Relaxed structures: PdLi

In PdLi, every Pd atom was replaced by Zn, Ag, Pt or Au. Each began in the structure of PdLi, and the atoms and the lattice relaxed within its symmetry.

PdLi (Pm-3m), relaxed in optB86b-vdW (VASP):
{"group": "Pm-3m", "cell": {"a": 2.964}, "sites": [["Li", "1a", 0, 0, 0], ["Pd", "1b", 0.5, 0.5, 0.5]]}

ZnLi (Pm-3m), relaxed in PBEsol (GPAW):
{"group": "Pm-3m", "cell": {"a": 3.043}, "sites": [["Li", "1a", 0, 0, 0], ["Zn", "1b", 0.5, 0.5, 0.5]]}

ZnLi (Pm-3m), relaxed in optB86b-vdW (VASP):
{"group": "Pm-3m", "cell": {"a": 3.07}, "sites": [["Li", "1a", 0, 0, 0], ["Zn", "1b", 0.5, 0.5, 0.5]]}

AgLi (Pm-3m), relaxed in PBEsol (GPAW):
{"group": "Pm-3m", "cell": {"a": 3.122}, "sites": [["Ag", "1b", 0.5, 0.5, 0.5], ["Li", "1a", 0, 0, 0]]}

AgLi (Pm-3m), relaxed in optB86b-vdW (VASP):
{"group": "Pm-3m", "cell": {"a": 3.138}, "sites": [["Ag", "1b", 0.5, 0.5, 0.5], ["Li", "1a", 0, 0, 0]]}

PtLi (Pm-3m), relaxed in PBEsol (GPAW):
{"group": "Pm-3m", "cell": {"a": 2.926}, "sites": [["Li", "1a", 0, 0, 0], ["Pt", "1b", 0.5, 0.5, 0.5]]}

PtLi (Pm-3m), relaxed in optB86b-vdW (VASP):
{"group": "Pm-3m", "cell": {"a": 2.933}, "sites": [["Li", "1a", 0, 0, 0], ["Pt", "1b", 0.5, 0.5, 0.5]]}

AuLi (Pm-3m), unstable to distortion according to a learned potential, relaxed in optB86b-vdW (VASP):
{"group": "Pm-3m", "cell": {"a": 3.096}, "sites": [["Au", "1b", 0.5, 0.5, 0.5], ["Li", "1a", 0, 0, 0]]}

AuLi (Pm-3m), held on the lattice of PdLi, relaxed in PBEsol (GPAW):
{"group": "Pm-3m", "cell": {"a": 2.955}, "sites": [["Au", "1b", 0.5, 0.5, 0.5], ["Li", "1a", 0, 0, 0]]}

AuLi (Pm-3m), held on the lattice of PdLi, relaxed in optB86b-vdW (VASP):
{"group": "Pm-3m", "cell": {"a": 2.964}, "sites": [["Au", "1b", 0.5, 0.5, 0.5], ["Li", "1a", 0, 0, 0]]}
